Crystal record: Fe4Pt3Ni (Pmmm)

Fe4Pt3Ni was derived from Fe4Co3Ni (Pmmm; itself made from CoFe by substitution) by replacing Co by Pt.

VASP relaxed the cell in PBEsol, with PBE PAW potentials (Fe, Ni, Pt), a 500 eV cutoff, Gaussian smearing of 0.1 eV. A copy was also relaxed with the machine-learned potential PET-OMat-S.

Computing times, on virtual CPUs of a shared Intel Xeon server
Method | k-points | One run
PBEsol (VASP) | 13×10×5 | not given
SCAN (VASP) | 13×10×5 | not given
PET-OMat-S | n/a | under 1 s on 1 CPU
PBEsol+DMFT (w2dynamics) | 10×10×6 | 11 min on 16 CPUs
One run is the wall time to compute the 8-atom cell from scratch, at fixed geometry with those k-points, plus any analysis of its bands, orbitals and charges, which differs between methods. DMFT's k-points and times are for primitive cells, which can have fewer atoms, and one run covers its bands and all the iterations of its loop.

The cell's proportions changed by 34% as it relaxed. The anisotropy is the energy with the spins across an axis, as a mean over such directions, less that with them along it. Here that axis is the orthorhombic axis of 7.41 Å. It is the spin-orbit part alone, with no dipolar or shape energy, for a perfectly ordered crystal at 0 K, from the magnetic force theorem on a finer k-mesh than the one listed (in the first method, 17×17×9). In tests on 17 metals, PBEsol gave the measured sign for 16, but came within a factor of two for only 10. Bulk Fe4Pt3Ni was computed with parallel spins. At its relaxed geometry under PBEsol, one antiparallel start ends about 240 meV per magnetic atom higher, and no other order was tried.

The crystal is orthorhombic (Pmmm). Its primitive cell in POSCAR format:
Fe4Pt3Ni
1.0
3.7052 0 0
0 3.7258 0
0 0 7.4099
Fe Pt Ni
4 3 1
Direct
0 0 0
0 0.5 0.7603
0 0 0.5
0 0.5 0.2397
0.5 0 0.7607
0.5 0.5 0.5
0.5 0 0.2393
0.5 0.5 0

At 0 K, PET-OMat-S finds no imaginary vibration in a supercell of 32 atoms.

Formation energy (eV/atom): PBEsol gives −0.169, PET-OMat-S gives −0.198
Spin moment per atom (μB): PBEsol gives 1.61
Volume per atom (Å³): PBEsol gives 12.79, PET-OMat-S gives 13.31
Magnetocrystalline anisotropy (positive for an easy axis), in meV/atom: PBEsol gives −0.681

It has no band gap in PBEsol, and the states at the Fermi level are mainly Fe d and Pt d. SCAN in the program VASP disagrees on the formation energy, giving −0.408 eV/atom. Dynamical mean-field theory (PBEsol+DMFT in w2dynamics; U = 6.6 eV and J = 0.82 eV on Fe d; U = 8.5 eV and J = 0.93 eV on Ni d) describes the paramagnet at 600 K. Such results depend on U and J. The paramagnet is a bad metal, in which d electrons of Fe scatter too strongly to form quasiparticles, so it has no mass enhancement. It has unscreened d moments of up to 2.5 μB.